Orthorhombic NiAsP from first principles

The starting structure is that of PtAs2 (Pa-3), with half of the As replaced by P and Pt replaced by Ni in one ordered arrangement.

The DFT code relaxed the cell in PBEsol, with the DFT code's soft PAW datasets, plane waves to 420 eV, Gaussian smearing of 0.1 eV. A copy was also relaxed with the machine-learned potential MACE-MPA-0 and r2SCAN.

Computing times, on virtual CPUs of a shared Intel Xeon (Granite Rapids) server
Method | k-points | One run
PBEsol | 5×5×5 | 2 min on 1 CPU
r2SCAN | 5×5×5 | 78 s on 1 CPU
MACE-MPA-0 | n/a | under 1 s on 1 CPU
One run is the wall time to compute the 12-atom cell from scratch, at fixed geometry with those k-points, plus any analysis of its bands, orbitals and charges, which differs between methods.

The density of states is a broadened average over interpolated bands, and can be 20% or more from the value at the Fermi level itself. The properties listed below are for a state with no moment on Ni. The formation energy's elemental references include orthorhombic P.

data_NiAsP
_symmetry_space_group_name_H-M 'Pca21'
_symmetry_Int_Tables_number 29
_cell_length_a 5.551
_cell_length_b 5.555
_cell_length_c 5.552
_cell_angle_alpha 90
_cell_angle_beta 90
_cell_angle_gamma 90
loop_
_atom_site_label
_atom_site_fract_x
_atom_site_fract_y
_atom_site_fract_z
P1 0.1207 0.6251 0.3774
Ni1 0.0106 0.7362 0.0033
As1 0.1209 0.1332 0.1194

Property | Method and value
Formation energy (eV/atom) | PBEsol gives −0.378, MACE-MPA-0 gives −0.291, r2SCAN gives −0.330
Volume per atom (Å³) | PBEsol gives 14.27, MACE-MPA-0 gives 14.87, r2SCAN gives 14.61
Bulk modulus (GPa) | MACE-MPA-0 gives 133
Density of states within 0.4 eV of E_F (states/eV per atom) | PBEsol gives 0.23, r2SCAN gives 0.19
Highest phonon at Γ (cm⁻¹) | PBEsol gives 382, MACE-MPA-0 gives 329

It has no band gap in PBEsol.

At 0 K, PBEsol finds no imaginary vibration at the zone centre.